Relaxed structures: YZrAs

Films of YZrAs with (100) faces were cut to different thicknesses. Each has the bulk's composition, and bare surfaces. Indices refer to the conventional cell of the ordered crystal (P4/nmm). The in-plane lattice was held at the bulk's, and all atoms relaxed.

The (100) surface of YZrAs (P4/nmm), 4.1 Å film, relaxed in r2SCAN:
6
Lattice="4.1218 0 0 0 7.907 0 0 0 15.037" pbc="T T F"
Y 0 5.124 6.45
Zr 2.061 0.194 6.453
As 0 2.075 6.792
As 2.061 5.832 8.245
Y 2.061 2.783 8.587
Zr 0 7.713 8.584

The (100) surface of YZrAs (P4/nmm), 4.1 Å film, relaxed in PBEsol:
6
Lattice="4.0739 0 0 0 7.8204 0 0 0 15.037" pbc="T T F"
Zr 2.037 0.161 6.452
Y 0 5.019 6.506
As 0 1.987 6.783
As 2.037 5.833 8.254
Y 2.037 2.801 8.531
Zr 0 7.66 8.585

The (100) surface of YZrAs (P4/nmm), 6.1 Å film, relaxed in r2SCAN:
9
Lattice="4.1218 0 0 0 7.907 0 0 0 17.074" pbc="T T F"
Zr 2.061 0.025 6.368
Y 0 5.105 6.469
As 0 2.039 6.551
Y 2.061 2.754 8.537
As 2.061 5.891 8.537
Zr 0 7.871 8.537
As 0 2.039 10.523
Y 0 5.105 10.605
Zr 2.061 0.025 10.706

The (100) surface of YZrAs (P4/nmm), 6.1 Å film, relaxed in PBEsol:
9
Lattice="4.0739 0 0 0 7.8204 0 0 0 17.074" pbc="T T F"
Zr 2.037 0.032 6.382
As 0 1.989 6.561
Y 0 5.022 6.561
Y 2.037 2.756 8.537
As 2.037 5.878 8.537
Zr 0 7.797 8.537
As 0 1.989 10.513
Y 0 5.022 10.513
Zr 2.037 0.032 10.692

The (100) surface of YZrAs (P4/nmm), 8.1 Å film, relaxed in r2SCAN:
12
Lattice="4.1218 0 0 0 7.907 0 0 0 19.1111" pbc="T T F"
Zr 2.061 0.14 6.362
Y 0 5.127 6.486
As 0 2.101 6.575
Zr 0 0.012 8.491
Y 2.061 2.795 8.543
As 2.061 5.897 8.456
Y 0 5.112 10.568
Zr 2.061 7.895 10.62
As 0 2.01 10.655
As 2.061 5.806 12.536
Y 2.061 2.78 12.625
Zr 0 7.767 12.749

The (100) surface of YZrAs (P4/nmm), 8.1 Å film, relaxed in PBEsol:
12
Lattice="4.0739 0 0 0 7.8204 0 0 0 19.1111" pbc="T T F"
Zr 2.037 0.108 6.404
As 0 2.039 6.605
Y 0 5.028 6.558
Zr 0 0.001 8.507
As 2.037 5.844 8.47
Y 2.037 2.773 8.555
As 0 1.976 10.641
Y 0 5.048 10.556
Zr 2.037 7.819 10.604
As 2.037 5.781 12.506
Y 2.037 2.792 12.553
Zr 0 7.712 12.707

The (100) surface of YZrAs (P4/nmm), 10.2 Å film, relaxed in r2SCAN:
15
Lattice="4.1218 0 0 0 7.907 0 0 0 21.1481" pbc="T T F"
Zr 2.061 0.079 6.344
Y 0 5.114 6.428
As 0 2.065 6.552
Y 2.061 2.783 8.529
As 2.061 5.849 8.452
Zr 0 7.876 8.475
As 0 2.013 10.574
Y 0 5.099 10.574
Zr 2.061 7.84 10.574
Y 2.061 2.783 12.619
As 2.061 5.849 12.696
Zr 0 7.876 12.673
As 0 2.065 14.596
Y 0 5.114 14.72
Zr 2.061 0.079 14.804

The (100) surface of YZrAs (P4/nmm), 10.2 Å film, relaxed in PBEsol:
15
Lattice="4.0739 0 0 0 7.8204 0 0 0 21.1481" pbc="T T F"
Zr 2.037 0.058 6.406
Y 0 5.022 6.526
As 0 2.001 6.588
Y 2.037 2.775 8.543
As 2.037 5.813 8.487
Zr 0 7.793 8.52
As 0 2.017 10.574
Y 0 5.056 10.574
Zr 2.037 7.801 10.574
Y 2.037 2.775 12.605
Zr 0 7.793 12.629
As 2.037 5.813 12.661
As 0 2.001 14.56
Y 0 5.022 14.622
Zr 2.037 0.058 14.743
